Computed properties of In6P4SbAs (Pm)

This crystal was derived from In3P2As (Pm; itself made from InP by substitution) by replacing 50% of the As by Sb in an ordered pattern.

Structure relaxed by PBEsol in the program VASP. Relaxed separately: the machine-learned potential PET-OMat-S.

Computing times, on virtual CPUs of a shared server
Method | k-points | One run
PBEsol (VASP) | 4×7×3 | 3.2 min on 2 CPUs
PET-OMat-S | n/a | under 1 s on 1 CPU
One run is the wall time to compute the 12-atom cell from scratch, at fixed geometry with those k-points, plus any analysis of its bands, orbitals and charges, which differs between methods.

The formation energy's elemental references include orthorhombic P.

The crystal is monoclinic (Pm). Its primitive cell in fractional coordinates:
a, b, c = 7.378, 4.252, 10.432 Å; α, β, γ = 90°, 89.97°, 90°
P 0.9943 0 0.2505
P 0.672 0 0.9135
P 0.8344 0.5 0.584
P 0.1619 0.5 0.9276
Sb 0.3326 0 0.583
As 0.5067 0.5 0.2406
In 0.9959 0 0.0055
In 0.3267 0 0.3166
In 0.6852 0 0.6695
In 0.5032 0.5 0.988
In 0.8406 0.5 0.3372
In 0.1465 0.5 0.6839

Property | PBEsol | PET-OMat-S
Formation energy (eV/atom) | −0.156 | −0.187
Volume per atom (Å³) | 27.27 | 28.50
Bulk modulus (GPa) | n/a | 51

It has no band gap in PBEsol.

At 0 K, PET-OMat-S finds no imaginary vibration in a supercell of 24 atoms. Its PBEsol energy of mixing from In3P2As and In3P2Sb in the Pm structure is +4 meV/atom.